Relaxed structures from a DFT study of interstitial Si in HfS2 (P-3m1)

They can include metastable forms and reference structures, such as a clean host or a free molecule. Learned potentials proposed many of the starting structures, and made any amorphous part.

A periodic cell (Hf18S36Si, charge +2), relaxed in r2SCAN+rVV10:
55
Lattice="10.8913 0 0 5.4457 9.4321 0 0 0 11.7602" pbc="T T T"
Hf 5.441 3.144 0.005
S 3.634 2.098 1.417
S 7.257 2.087 1.411
S 9.069 5.239 1.407
S 12.688 5.246 1.422
S 5.438 5.25 1.406
S 10.886 8.365 1.425
S 10.903 2.306 1.544
S 7.44 8.305 1.52
S 14.349 8.291 1.494
Hf 10.888 0.006 2.426
S 1.742 1.005 4.346
S 9.155 1.005 4.348
S 5.448 7.433 4.346
S 5.446 1.048 4.363
S 3.63 4.192 4.359
S 7.269 4.196 4.361
S 10.894 4.179 4.359
S 9.066 7.347 4.353
S 12.719 7.347 4.355
Hf 10.894 6.293 5.747
Hf 5.449 3.148 5.793
Hf 9.079 3.174 5.803
Hf 12.712 3.169 5.8
Hf 7.295 6.276 5.796
Hf 14.495 6.267 5.8
Hf 9.103 9.42 5.802
Hf 12.675 9.421 5.805
Hf 10.888 0.001 6.04
S 3.614 2.083 7.211
S 7.281 2.084 7.211
S 9.084 5.246 7.222
S 12.698 5.246 7.218
S 5.45 5.271 7.206
S 10.893 8.375 7.224
S 10.896 2.144 7.278
S 7.301 8.365 7.276
S 14.484 8.36 7.274
S 5.441 1.077 10.27
S 3.642 4.179 10.28
S 7.256 4.189 10.296
S 10.89 4.166 10.317
S 12.704 7.337 10.303
S 9.06 7.352 10.31
S 1.697 0.978 10.419
S 9.166 0.972 10.402
S 5.426 7.451 10.396
Si 16.314 9.415 11.448
Hf 3.681 0.012 11.733
Hf 1.844 3.175 11.734
Hf 9.054 3.163 11.737
Hf 14.485 6.241 11.732
Hf 7.275 6.263 11.73
Hf 10.888 6.286 11.736
Hf 12.639 9.429 11.73

A periodic cell (Hf18S36Si, charge +4), relaxed in r2SCAN+rVV10:
55
Lattice="10.8913 0 0 5.4457 9.4321 0 0 0 11.7602" pbc="T T T"
Hf 5.408 3.111 0.049
Hf 12.652 3.128 0.082
Hf 9.043 9.376 0.072
S 14.886 8.587 1.019
S 7.253 2.023 1.392
S 9.056 5.221 1.394
S 5.388 5.258 1.387
S 12.725 5.291 1.396
S 10.951 8.363 1.396
S 3.585 2.057 1.459
S 10.824 2.226 1.57
S 7.346 8.261 1.566
Hf 0.152 0.081 2.814
S 12.768 7.377 4.35
S 1.798 1.043 4.433
S 9.205 0.996 4.402
S 5.462 1.055 4.393
S 3.64 4.215 4.389
S 7.299 4.22 4.373
S 10.937 4.191 4.37
S 9.09 7.391 4.38
S 5.458 7.481 4.402
Hf 10.927 6.313 5.716
Hf 7.23 0.001 5.837
Hf 5.473 3.169 5.811
Hf 9.11 3.223 5.823
Hf 7.343 6.284 5.828
Hf 14.501 6.272 5.841
Hf 12.741 3.233 5.875
Hf 9.167 9.431 5.891
Hf 0.011 0.014 6.191
S 7.317 2.108 7.213
S 5.476 5.291 7.215
S 9.131 5.276 7.238
S 3.641 2.116 7.254
S 10.918 2.19 7.321
S 12.706 5.297 7.263
S 7.347 8.369 7.325
S 10.939 8.364 7.267
S 14.481 8.365 7.322
S 9.039 1.049 10.123
S 5.434 7.288 10.121
S 5.332 1.045 10.294
S 3.576 4.082 10.299
S 10.886 4.118 10.341
S 7.213 4.163 10.319
S 12.697 7.323 10.274
S 9.018 7.356 10.334
S 1.528 0.876 10.49
Si 16.028 9.244 10.941
Hf 7.127 0.033 11.62
Hf 3.596 6.148 11.615
Hf 9.028 3.163 11.747
Hf 7.263 6.225 11.746
Hf 10.879 6.274 11.691

A periodic cell (Hf18S36Si), relaxed in r2SCAN+rVV10:
55
Lattice="10.8913 0 0 5.4457 9.4321 0 0 0 11.7602" pbc="T T T"
Hf 5.461 3.147 0.041
Hf 10.906 6.295 0.001
Hf 0.028 0.007 0.247
S 3.649 2.102 1.434
S 7.28 2.102 1.443
S 9.091 5.242 1.434
S 12.711 5.244 1.425
S 5.464 5.252 1.447
S 10.903 8.378 1.423
S 10.922 2.25 1.53
S 7.431 8.329 1.522
S 14.385 8.316 1.549
Si 10.875 0.018 2.94
S 1.953 1.121 4.327
S 8.911 1.104 4.343
S 5.416 7.188 4.348
S 5.438 1.058 4.45
S 3.629 4.194 4.448
S 7.25 4.195 4.439
S 10.881 4.182 4.426
S 9.062 7.333 4.431
S 12.695 7.331 4.436
Hf 16.317 9.423 5.631
Hf 10.884 6.288 5.832
Hf 5.434 3.141 5.87
Hf 9.062 3.157 5.881
Hf 12.704 3.151 5.878
Hf 7.262 6.279 5.888
Hf 14.497 6.284 5.904
Hf 9.078 9.43 5.886
Hf 12.687 9.419 5.902
S 10.876 2.024 7.207
S 7.183 8.417 7.214
S 14.576 8.421 7.245
S 3.611 2.087 7.321
S 7.256 2.087 7.321
S 5.433 5.249 7.324
S 9.065 5.236 7.304
S 12.68 5.234 7.301
S 10.871 8.363 7.303
S 5.47 1.073 10.328
S 3.662 4.202 10.336
S 7.277 4.2 10.326
S 10.907 4.184 10.312
S 9.087 7.344 10.306
S 12.733 7.349 10.315
S 1.764 1.015 10.393
S 9.16 1.019 10.422
S 5.465 7.411 10.426
Hf 3.654 0.012 11.729
Hf 7.262 0.008 11.746
Hf 1.846 3.152 11.733
Hf 9.075 3.158 11.744
Hf 3.64 6.285 11.759
Hf 7.282 6.281 11.75

A periodic cell (Hf18S36Si, charge +3, atomic moments summing to 0.6 μB), relaxed in r2SCAN+rVV10:
55
Lattice="10.8913 0 0 5.4457 9.4321 0 0 0 11.7602" pbc="T T T"
Hf 5.445 3.142 0.015
S 3.628 2.087 1.393
S 7.268 2.078 1.387
S 9.06 5.228 1.389
S 12.701 5.242 1.394
S 5.443 5.253 1.385
S 7.301 8.366 1.426
S 10.895 8.369 1.392
S 14.517 8.379 1.38
S 10.897 2.171 1.461
Hf 0.015 0.02 2.652
S 1.74 1.006 4.395
S 9.164 1.006 4.397
S 5.447 1.05 4.399
S 3.629 4.199 4.395
S 7.274 4.203 4.39
S 10.897 4.172 4.365
S 5.452 7.44 4.395
S 9.061 7.358 4.363
S 12.732 7.355 4.362
Hf 10.896 6.292 5.726
Hf 5.456 3.157 5.822
Hf 9.084 3.195 5.831
Hf 12.709 3.192 5.835
Hf 7.309 6.274 5.829
Hf 14.485 6.27 5.832
Hf 9.117 9.415 5.84
Hf 12.668 9.415 5.835
Hf 10.888 0 6.141
S 3.608 2.088 7.227
S 7.296 2.083 7.227
S 5.451 5.285 7.225
S 9.103 5.259 7.24
S 12.687 5.261 7.239
S 10.897 8.358 7.242
S 10.896 2.16 7.316
S 7.315 8.361 7.317
S 14.473 8.359 7.316
S 9.169 0.977 10.347
S 5.44 1.075 10.257
S 3.647 4.17 10.263
S 7.256 4.182 10.275
S 10.894 4.154 10.306
S 9.054 7.349 10.299
S 12.714 7.333 10.298
S 5.434 7.431 10.333
S 1.692 0.97 10.379
Si 16.297 9.383 11.342
Hf 3.686 0.011 11.698
Hf 7.189 0.004 11.691
Hf 1.852 3.17 11.705
Hf 9.048 3.164 11.707
Hf 3.6 6.217 11.698
Hf 7.276 6.24 11.7
Hf 10.881 6.276 11.723

A periodic cell (Hf18S36Si, charge +3, atomic moments summing to 0.6 μB), relaxed in r2SCAN+rVV10:
55
Lattice="10.8913 0 0 5.4457 9.4321 0 0 0 11.7602" pbc="T T T"
Hf 9.13 3.145 0.061
Hf 12.676 3.143 0.056
Hf 7.309 6.298 0.069
Hf 14.487 6.288 0.072
Hf 5.453 9.412 0.083
Hf 9.078 9.373 0.059
Hf 12.713 9.369 0.064
Hf 10.897 6.27 0.176
S 3.716 2.122 1.498
S 7.181 2.124 1.501
S 10.903 2.085 1.51
S 5.45 5.112 1.51
S 9.059 5.204 1.539
S 12.736 5.2 1.538
S 7.275 8.366 1.514
S 10.894 8.396 1.532
S 14.522 8.361 1.512
Hf 5.445 3.098 3.243
S 5.427 0.925 4.409
S 1.816 1.028 4.48
S 9.058 1.038 4.489
S 3.588 4.167 4.472
S 7.284 4.177 4.491
S 10.88 4.167 4.476
S 5.441 7.281 4.497
S 9.073 7.294 4.472
S 12.702 7.298 4.488
Hf 12.63 3.105 5.937
Hf 7.293 6.319 5.944
Hf 10.881 6.254 5.923
Hf 14.492 6.301 5.944
Hf 5.438 9.398 5.861
Hf 9.034 9.359 5.921
Hf 12.725 9.372 5.918
Hf 9.139 3.111 5.951
Si 5.448 3.15 6.309
S 3.738 2.135 7.275
S 7.152 2.132 7.28
S 5.45 5.107 7.308
S 12.708 5.198 7.346
S 10.883 8.375 7.329
S 10.889 2.029 7.385
S 9.06 5.205 7.357
S 7.233 8.375 7.374
S 14.52 8.362 7.362
S 5.45 0.967 10.341
S 3.584 4.203 10.342
S 7.322 4.207 10.347
S 1.843 1.042 10.422
S 9.061 1.045 10.428
S 10.897 4.207 10.416
S 5.452 7.285 10.436
S 9.108 7.299 10.42
S 12.691 7.301 10.421
Hf 5.457 3.127 11.519

A periodic cell (Hf36S72Si, charge +2), relaxed in r2SCAN+rVV10:
109
Lattice="10.8913 -6.2881 -5.8801 0 12.5762 -5.8801 10.8913 6.2881 5.8801" pbc="T T T"
Hf 10.89 6.294 -9.298
S 9.071 1.051 -7.363
S 12.707 1.05 -7.363
S 7.248 4.186 -7.37
S 14.532 4.186 -7.37
S 10.89 4.278 -7.391
S 5.445 7.333 -7.362
S 9.148 7.295 -7.39
S 12.631 7.295 -7.388
S 16.334 7.334 -7.363
S 7.263 10.481 -7.361
S 10.889 10.492 -7.364
S 14.516 10.481 -7.361
S 10.889 -2.127 -7.28
S 3.604 10.495 -7.279
S 18.175 10.494 -7.278
Hf 10.889 0.016 -5.916
Hf 9.027 3.123 -5.937
Hf 12.752 3.122 -5.937
Hf 7.218 6.257 -5.936
Hf 14.563 6.257 -5.935
Hf 5.459 9.424 -5.913
Hf 16.319 9.423 -5.913
Hf 9.08 9.484 -5.932
Hf 12.699 9.485 -5.932
Hf 9.048 -3.101 -5.839
Hf 12.732 -3.101 -5.84
Hf 1.84 9.387 -5.837
Hf 19.939 9.386 -5.837
Hf 3.682 12.577 -5.839
Hf 18.096 12.577 -5.839
Hf 10.888 6.286 -5.72
S 9.064 -0.986 -4.465
S 12.714 -0.986 -4.465
S 7.254 2.106 -4.5
S 14.526 2.106 -4.499
S 10.889 2.152 -4.531
S 5.449 5.23 -4.5
S 9.039 5.22 -4.467
S 12.739 5.22 -4.469
S 16.33 5.229 -4.498
S 3.678 8.343 -4.463
S 18.101 8.343 -4.462
S 7.307 8.354 -4.527
S 10.89 8.419 -4.465
S 14.471 8.354 -4.527
S 5.503 11.504 -4.461
S 9.086 11.529 -4.495
S 12.692 11.529 -4.494
S 16.276 11.504 -4.461
S 10.89 -3.963 -4.273
S 2.008 11.42 -4.276
S 19.772 11.42 -4.278
S 9.071 1.065 -1.478
S 12.707 1.066 -1.478
S 7.251 4.187 -1.452
S 10.89 4.2 -1.457
S 14.528 4.188 -1.453
S 5.458 7.324 -1.478
S 9.08 7.333 -1.457
S 12.699 7.333 -1.457
S 16.32 7.324 -1.479
S 7.277 10.474 -1.479
S 10.889 10.491 -1.452
S 14.502 10.474 -1.479
S 5.413 1.051 -1.439
S 16.366 1.051 -1.439
S 3.614 4.163 -1.438
S 18.165 4.162 -1.438
S 9.092 13.653 -1.439
S 12.687 13.655 -1.439
S 1.71 0.985 -1.297
S 20.069 0.985 -1.297
S 10.889 16.887 -1.295
Hf 10.889 0.037 -0.055
Hf 5.476 9.415 -0.057
Hf 16.304 9.414 -0.058
Hf 7.269 0.013 -0.044
Hf 14.51 0.013 -0.044
Hf 5.46 3.153 0.007
Hf 9.079 3.158 -0.022
Hf 12.701 3.158 -0.022
Hf 16.319 3.154 0.007
Hf 3.645 6.29 -0.045
Hf 7.273 6.286 -0.022
Hf 10.889 6.288 -0.012
Hf 14.506 6.285 -0.022
Hf 18.133 6.29 -0.046
Hf 9.084 9.421 -0.022
Hf 12.695 9.422 -0.022
Hf 7.265 12.56 -0.046
Hf 10.89 12.557 0.007
Hf 14.513 12.561 -0.047
S 7.27 2.086 1.413
S 10.89 2.093 1.408
S 14.509 2.086 1.414
S 9.074 5.239 1.42
S 12.705 5.239 1.42
S 5.441 5.255 1.413
S 16.338 5.255 1.413
S 7.257 8.386 1.41
S 10.889 8.385 1.42
S 14.522 8.385 1.409
S 9.06 11.523 1.413
S 12.719 11.523 1.413
S 3.64 2.102 1.454
S 18.138 2.103 1.454
S 10.89 14.658 1.455
Si 10.888 6.283 5.609

A periodic cell (Hf36S72Si, charge +4), relaxed in r2SCAN+rVV10:
109
Lattice="10.8913 -6.2881 -5.8801 0 12.5762 -5.8801 10.8913 6.2881 5.8801" pbc="T T T"
Hf 11.059 6.388 -8.89
S 9.073 1.067 -7.32
S 12.697 1.061 -7.32
S 7.27 4.2 -7.328
S 14.528 4.217 -7.284
S 10.881 4.321 -7.29
S 5.458 7.328 -7.32
S 9.18 7.266 -7.29
S 16.332 7.324 -7.278
S 7.265 10.47 -7.321
S 10.913 10.478 -7.283
S 14.507 10.486 -7.278
S 18.171 10.494 -7.297
S 10.886 -2.137 -7.239
S 12.68 7.323 -7.229
S 3.59 10.5 -7.239
Hf 10.885 0.026 -5.879
Hf 9.006 3.11 -5.859
Hf 12.774 3.107 -5.861
Hf 7.194 6.249 -5.859
Hf 5.463 9.418 -5.879
Hf 16.339 9.436 -5.878
Hf 9.075 9.513 -5.861
Hf 9.04 -3.071 -5.81
Hf 12.687 -3.103 -5.756
Hf 14.613 6.25 -5.787
Hf 1.858 9.368 -5.809
Hf 12.717 9.535 -5.787
Hf 3.654 12.543 -5.757
Hf 10.874 6.281 -5.517
S 20.34 11.746 -4.788
S 7.234 2.098 -4.451
S 10.887 2.143 -4.476
S 5.432 5.219 -4.452
S 7.297 8.361 -4.476
S 18.191 8.416 -4.451
S 16.382 11.549 -4.451
S 9.055 -1.003 -4.431
S 12.694 -1.003 -4.414
S 14.534 2.082 -4.449
S 9.01 5.205 -4.364
S 12.756 5.202 -4.367
S 16.378 5.211 -4.407
S 3.656 8.348 -4.432
S 14.519 8.386 -4.434
S 10.881 8.451 -4.367
S 5.475 11.499 -4.413
S 9.067 11.55 -4.449
S 12.7 11.583 -4.406
S 10.841 -4.059 -4.243
S 1.904 11.422 -4.242
S 19.955 1.072 -1.558
S 10.904 16.75 -1.559
S 9.057 1.051 -1.452
S 16.317 1.082 -1.456
S 5.437 7.322 -1.453
S 16.323 7.326 -1.455
S 14.503 10.476 -1.455
S 9.094 13.594 -1.458
S 5.352 1.023 -1.39
S 12.717 1.059 -1.433
S 3.559 4.128 -1.39
S 7.218 4.17 -1.426
S 10.883 4.189 -1.431
S 14.527 4.188 -1.42
S 18.16 4.171 -1.41
S 9.066 7.334 -1.431
S 12.698 7.333 -1.433
S 7.275 10.487 -1.434
S 10.887 10.491 -1.421
S 12.69 13.646 -1.41
S 1.544 0.894 -1.184
Hf 18.033 0.053 -0.071
Hf 9.061 15.594 -0.072
Hf 7.245 0.018 -0.018
Hf 14.493 0.035 0.02
Hf 10.871 0.051 -0.024
Hf 5.432 3.14 0.042
Hf 9.059 3.156 -0.005
Hf 12.691 3.167 0.013
Hf 3.636 6.27 -0.018
Hf 7.259 6.271 -0.005
Hf 10.88 6.285 0.002
Hf 14.498 6.292 0.005
Hf 18.124 6.296 -0.021
Hf 5.477 9.394 -0.025
Hf 9.087 9.41 0.013
Hf 12.694 9.413 0.005
Hf 16.299 9.412 -0.041
Hf 7.275 12.537 0.019
Hf 14.513 12.552 -0.022
Hf 16.305 3.185 0.051
Hf 10.908 12.532 0.05
S 7.25 2.081 1.44
S 10.874 2.098 1.435
S 18.154 2.059 1.435
S 5.424 5.243 1.441
S 9.058 5.233 1.433
S 12.701 5.248 1.444
S 7.252 8.373 1.434
S 10.892 8.379 1.446
S 14.524 8.389 1.435
S 10.857 14.697 1.435
S 3.605 2.084 1.496
S 14.513 2.104 1.461
S 16.338 5.261 1.451
S 9.076 11.521 1.46
S 12.722 11.523 1.45
Si 10.6 6.123 5.129

A periodic cell (Hf18S36Si, charge +2), relaxed in r2SCAN+rVV10:
55
Lattice="10.8913 0 0 5.4457 9.4321 0 0 0 11.7602" pbc="T T T"
Hf 1.842 3.118 0.02
Hf 9.107 3.081 0
Hf 5.446 9.421 0
Hf 12.738 9.395 0.071
S 3.669 2.061 1.444
S 10.912 2.061 1.448
S 12.731 5.226 1.445
S 5.546 5.257 1.362
S 9.022 5.261 1.367
S 7.287 8.253 1.368
S 7.284 2.087 1.455
S 10.904 8.345 1.459
S 14.567 8.34 1.461
Si 7.294 6.26 2.934
S 1.832 0.995 4.449
S 3.65 4.176 4.449
S 10.889 4.174 4.447
S 5.445 1.02 4.46
S 9.098 1.023 4.46
S 7.276 4.255 4.539
S 5.533 7.262 4.537
S 9.018 7.267 4.535
S 12.72 7.297 4.459
Hf 1.825 3.117 5.84
Hf 0.011 0 5.902
Hf 3.646 0.009 5.923
Hf 5.433 3.091 5.906
Hf 9.117 3.093 5.91
Hf 14.497 6.249 5.917
Hf 10.928 6.251 5.912
Hf 12.719 9.4 5.889
Hf 7.262 6.259 6.253
S 3.622 2.083 7.332
S 7.269 2.071 7.316
S 10.916 2.071 7.33
S 12.719 5.184 7.331
S 10.903 8.352 7.317
S 14.533 8.353 7.314
S 5.39 5.168 7.411
S 9.153 5.175 7.41
S 7.272 8.431 7.414
S 7.29 4.083 10.249
S 5.402 7.349 10.249
S 9.174 7.35 10.249
S 5.494 1.002 10.34
S 9.091 1.009 10.341
S 3.657 4.168 10.349
S 12.735 7.332 10.33
S 1.845 1.016 10.355
S 10.918 4.169 10.354
Hf 7.295 6.264 11.395
Hf 5.469 3.084 11.746
Hf 3.628 6.269 11.748
Hf 10.956 6.275 11.744
Hf 9.131 9.427 11.756

A periodic cell (Hf18S36Si, charge +4), relaxed in r2SCAN+rVV10:
55
Lattice="10.8913 0 0 5.4457 9.4321 0 0 0 11.7602" pbc="T T T"
Hf 3.686 0.046 0.077
Hf 7.224 0.036 0.079
Hf 1.88 3.171 0.079
Hf 9.024 3.163 0.083
Hf 3.644 6.243 0.081
Hf 7.247 6.237 0.083
Hf 10.892 6.287 0.093
Hf 5.451 3.15 0.168
S 10.895 1.902 1.509
S 9.067 5.236 1.517
S 12.723 5.237 1.516
S 10.895 8.4 1.516
S 7.091 8.488 1.511
S 14.694 8.487 1.511
S 3.616 2.089 1.558
S 7.287 2.084 1.556
S 5.447 5.271 1.559
Si 0.001 0.002 2.936
S 10.891 4.164 4.314
S 12.728 7.348 4.319
S 9.052 7.35 4.316
S 1.646 0.95 4.362
S 9.251 0.948 4.361
S 5.446 1.037 4.358
S 3.618 4.196 4.357
S 7.277 4.2 4.355
S 5.446 7.533 4.365
Hf 10.89 6.287 5.705
Hf 5.453 3.151 5.78
Hf 9.093 3.198 5.792
Hf 12.695 3.194 5.792
Hf 7.316 6.272 5.79
Hf 14.465 6.262 5.796
Hf 9.115 9.399 5.792
Hf 12.656 9.395 5.797
Hf 16.328 9.425 6.226
S 3.591 2.073 7.166
S 7.305 2.071 7.168
S 5.447 5.292 7.171
S 9.097 5.252 7.207
S 12.678 5.255 7.209
S 10.891 8.351 7.209
S 10.894 2.191 7.317
S 7.347 8.337 7.317
S 14.434 8.333 7.317
S 1.906 1.102 10.316
S 8.993 1.098 10.316
S 5.447 7.244 10.318
S 5.45 1.086 10.423
S 3.662 4.182 10.424
S 7.244 4.184 10.426
S 10.897 4.143 10.466
S 9.036 7.367 10.469
S 12.751 7.363 10.464
Hf 0.01 0.011 11.408

A periodic cell (Hf36S72Si, charge +4), relaxed in r2SCAN+rVV10:
109
Lattice="10.8913 -6.2881 -5.8801 0 12.5762 -5.8801 10.8913 6.2881 5.8801" pbc="T T T"
Si 10.891 6.289 -8.821
S 7.245 4.184 -7.39
S 14.539 4.184 -7.391
S 10.892 4.38 -7.385
S 9.239 7.246 -7.391
S 12.545 7.246 -7.39
S 10.891 10.499 -7.395
S 9.074 1.029 -7.333
S 12.709 1.029 -7.334
S 5.427 7.344 -7.332
S 16.358 7.345 -7.333
S 7.246 10.488 -7.337
S 14.537 10.489 -7.336
S 10.891 -2.183 -7.202
S 3.555 10.525 -7.202
S 18.229 10.524 -7.201
Hf 10.892 0.001 -5.88
Hf 8.996 3.113 -5.941
Hf 12.787 3.113 -5.943
Hf 7.194 6.234 -5.943
Hf 14.591 6.235 -5.944
Hf 5.446 9.433 -5.88
Hf 16.337 9.433 -5.881
Hf 9.09 9.521 -5.94
Hf 12.693 9.521 -5.941
Hf 8.996 -3.111 -5.818
Hf 12.788 -3.11 -5.819
Hf 1.803 9.345 -5.82
Hf 19.982 9.345 -5.82
Hf 3.699 12.631 -5.818
Hf 18.084 12.631 -5.817
Hf 10.891 6.293 -5.554
S 10.892 2.184 -4.558
S 7.337 8.341 -4.559
S 14.446 8.342 -4.56
S 7.26 2.12 -4.484
S 14.524 2.121 -4.484
S 5.469 5.225 -4.48
S 16.314 5.225 -4.48
S 9.103 11.528 -4.494
S 12.682 11.528 -4.494
S 10.892 -4.379 -4.376
S 9.075 -1.027 -4.427
S 12.71 -1.027 -4.428
S 9.007 5.202 -4.443
S 12.777 5.203 -4.446
S 3.646 8.378 -4.424
S 18.137 8.377 -4.425
S 10.892 8.466 -4.438
S 5.466 11.522 -4.428
S 16.317 11.52 -4.428
S 1.653 11.62 -4.37
S 20.129 11.62 -4.371
S 9.052 1.067 -1.473
S 12.733 1.067 -1.474
S 5.453 7.315 -1.458
S 16.331 7.314 -1.457
S 7.287 10.491 -1.452
S 14.496 10.492 -1.45
S 1.886 1.087 -1.437
S 5.422 1.064 -1.4
S 16.361 1.065 -1.401
S 19.899 1.086 -1.435
S 3.633 4.17 -1.397
S 7.247 4.189 -1.43
S 10.892 4.2 -1.446
S 14.537 4.188 -1.429
S 18.151 4.169 -1.396
S 9.079 7.342 -1.437
S 12.705 7.341 -1.436
S 10.892 10.497 -1.413
S 9.102 13.626 -1.388
S 12.681 13.626 -1.387
S 10.892 16.687 -1.442
Hf 10.893 0.058 -0.083
Hf 5.492 9.408 -0.055
Hf 16.292 9.406 -0.055
Hf 7.271 0.021 -0.009
Hf 14.514 0.022 -0.009
Hf 9.088 3.161 -0.009
Hf 12.696 3.16 -0.008
Hf 3.657 6.29 -0.001
Hf 7.282 6.289 -0.001
Hf 10.892 6.289 -0.001
Hf 14.502 6.288 0
Hf 18.127 6.288 0
Hf 9.088 9.418 0.007
Hf 12.695 9.417 0.008
Hf 7.27 12.556 0.008
Hf 14.512 12.557 0.009
Hf 5.492 3.171 0.054
Hf 16.292 3.17 0.055
Hf 10.891 12.52 0.082
S 10.892 2.08 1.412
S 9.079 5.236 1.435
S 12.704 5.235 1.436
S 7.247 8.39 1.428
S 10.891 8.378 1.445
S 14.536 8.389 1.429
S 3.647 2.106 1.509
S 7.287 2.086 1.45
S 14.496 2.087 1.451
S 18.137 2.106 1.511
S 5.452 5.264 1.457
S 16.331 5.263 1.457
S 9.05 11.511 1.472
S 12.731 11.511 1.472
S 10.893 14.654 1.514
Hf 10.894 6.285 5.554

A periodic cell (Hf18S36Si, charge +4), relaxed in r2SCAN+rVV10:
55
Lattice="10.8913 0 0 5.4457 9.4321 0 0 0 11.7602" pbc="T T T"
Hf 5.438 3.083 0.314
S 9.035 5.157 1.238
S 12.75 5.153 1.237
S 10.89 8.375 1.246
S 10.888 2.006 1.285
S 7.22 8.325 1.288
S 14.549 8.323 1.29
S 3.542 1.99 1.395
S 7.347 1.994 1.392
S 5.446 5.277 1.393
S 5.421 1.088 4.369
S 3.522 4.316 4.364
S 7.329 4.321 4.352
S 9.074 7.412 4.439
S 12.667 7.412 4.439
S 1.836 1.189 4.501
S 9.007 1.193 4.512
S 10.873 4.31 4.458
S 5.422 7.417 4.454
Hf 5.433 3.291 5.498
Hf 3.615 0.029 5.84
Hf 7.221 0.019 5.841
Hf 10.869 0.094 5.879
Hf 9.113 3.307 5.884
Hf 12.637 3.29 5.896
Hf 7.252 6.402 5.869
Hf 10.869 6.396 5.947
Hf 14.488 6.397 5.878
S 10.866 2.205 7.316
S 3.793 2.262 7.339
S 7.054 2.264 7.343
S 5.424 5.207 7.265
S 9.032 5.345 7.342
S 12.706 5.339 7.341
S 7.25 8.474 7.298
S 10.864 8.499 7.331
S 14.49 8.476 7.297
Si 5.438 2.957 8.83
S 5.447 7.254 10.15
S 1.83 0.994 10.162
S 9.05 1.002 10.157
S 5.442 1.154 10.197
S 3.811 4.026 10.195
S 7.079 4.026 10.194
S 10.89 4.119 10.187
S 9.062 7.29 10.198
S 12.722 7.291 10.193
Hf 5.438 9.373 11.537
Hf 1.761 3.045 11.629
Hf 9.117 3.054 11.623
Hf 10.897 6.23 11.608
Hf 3.646 6.276 11.615
Hf 7.248 6.268 11.615
Hf 12.777 9.348 11.648
Hf 8.998 9.341 11.656

A periodic cell (Hf36S72Si, charge +4), relaxed in r2SCAN+rVV10:
109
Lattice="10.8913 -6.2881 -5.8801 0 12.5762 -5.8801 10.8913 6.2881 5.8801" pbc="T T T"
Hf 10.932 6.311 -11.702
S 10.896 -2.135 -7.361
S 9.086 1.031 -7.412
S 12.731 1.046 -7.364
S 7.097 4.093 -7.41
S 10.908 4.196 -7.356
S 5.444 7.35 -7.4
S 14.543 4.189 -7.302
S 9.091 7.346 -7.344
S 16.336 7.252 -7.339
S 3.608 10.494 -7.348
S 7.284 10.496 -7.348
S 10.911 10.492 -7.283
S 14.449 10.512 -7.331
S 18.223 10.512 -7.329
S 12.778 7.375 -7.221
Hf 16.335 9.424 -6.213
Hf 10.935 -0.037 -5.972
Hf 9.142 3.085 -5.963
Hf 7.249 6.371 -5.952
Hf 5.447 9.484 -5.96
Hf 12.713 3.112 -5.904
Hf 10.893 6.279 -5.897
Hf 1.824 9.45 -5.888
Hf 9.067 9.45 -5.887
Hf 16.336 3.077 -5.84
Hf 14.532 6.188 -5.848
Hf 12.638 9.478 -5.832
Hf 20.034 9.476 -5.831
Hf 10.85 12.598 -5.817
Hf 14.452 12.6 -5.829
Hf 18.219 12.599 -5.83
Hf 5.447 3.144 -5.576
S 9.003 5.187 -4.574
S 9.083 -1.032 -4.503
S 12.69 -1.046 -4.48
S 7.331 2.05 -4.462
S 10.87 2.07 -4.51
S 5.446 5.312 -4.453
S 3.654 8.369 -4.497
S 7.238 8.368 -4.496
S 5.444 11.504 -4.465
S 10.893 -4.169 -4.434
S 14.499 2.067 -4.446
S 12.692 5.215 -4.45
S 16.336 5.211 -4.398
S 10.873 8.364 -4.44
S 14.685 8.461 -4.383
S 17.987 8.461 -4.384
S 16.336 11.342 -4.395
S 1.836 11.514 -4.427
S 9.053 11.513 -4.424
S 12.697 11.527 -4.379
S 19.976 11.528 -4.382
Si 16.336 9.379 -2.938
S 3.633 4.177 -1.458
S 7.259 4.179 -1.454
S 10.885 4.156 -1.473
S 14.518 4.164 -1.468
S 18.154 4.164 -1.471
S 9.052 7.333 -1.477
S 12.694 7.319 -1.525
S 16.335 7.516 -1.532
S 14.683 10.381 -1.527
S 10.872 10.483 -1.472
S 12.69 13.633 -1.464
S 1.799 1.028 -1.433
S 5.446 1.042 -1.444
S 9.092 1.029 -1.429
S 12.701 1.012 -1.405
S 19.97 1.011 -1.407
S 5.447 7.34 -1.446
S 7.24 10.476 -1.419
S 10.87 16.779 -1.403
S 16.335 0.958 -1.344
S 9.003 13.662 -1.341
Hf 14.435 6.244 -0.068
Hf 18.239 6.244 -0.069
Hf 10.846 6.252 -0.079
Hf 12.639 9.374 -0.08
Hf 14.532 12.659 -0.071
Hf 3.637 0.012 -0.004
Hf 7.253 0.013 -0.002
Hf 1.834 3.135 -0.018
Hf 5.445 3.137 -0.01
Hf 9.057 3.135 -0.012
Hf 12.686 3.13 -0.018
Hf 16.337 3.138 -0.016
Hf 19.987 3.13 -0.022
Hf 3.641 6.258 -0.024
Hf 7.249 6.259 -0.019
Hf 9.068 9.399 -0.018
Hf 7.249 12.477 0.032
Hf 10.889 12.568 -0.015
S 16.338 5.323 1.307
S 12.779 11.477 1.308
S 3.63 2.093 1.43
S 7.258 2.093 1.433
S 14.522 2.113 1.44
S 18.154 2.113 1.439
S 5.444 5.232 1.424
S 9.09 5.242 1.409
S 12.701 5.256 1.383
S 14.453 8.338 1.418
S 7.279 8.357 1.438
S 10.912 8.361 1.378
S 9.089 11.504 1.432
S 10.909 14.653 1.441
S 10.889 2.118 1.451
